Relaxed structures: In2GaAl3As6

In In2GaAl3As6, every As atom was replaced by P or Sb. Each began in the structure of In2GaAl3As6, and the atoms and the lattice relaxed within its symmetry.

In2GaAl3P6 (Cm), held on the lattice of In2GaAl3As6, relaxed in PBE (VASP):
{"group": "Cm", "cell": {"a": 18.11, "b": 4.158, "c": 8.324, "beta": 103.26}, "sites": [["Al", "2a", 0.0851, 0.5, 0.0339], ["Al", "2a", 0.2501, 0, 0.8707], ["Al", "2a", 0.4188, 0.5, 0.7145], ["Ga", "2a", 0.0814, 0.5, 0.5495], ["In", "2a", 0.2464, 0, 0.3782], ["In", "2a", 0.419, 0.5, 0.2044], ["P", "2a", 0.0011, 0, 0.5149], ["P", "2a", 0.007, 0, 0.9883], ["P", "2a", 0.1551, 0.5, 0.3294], ["P", "2a", 0.1694, 0.5, 0.8325], ["P", "2a", 0.3282, 0, 0.1525], ["P", "2a", 0.3383, 0, 0.6811]]}
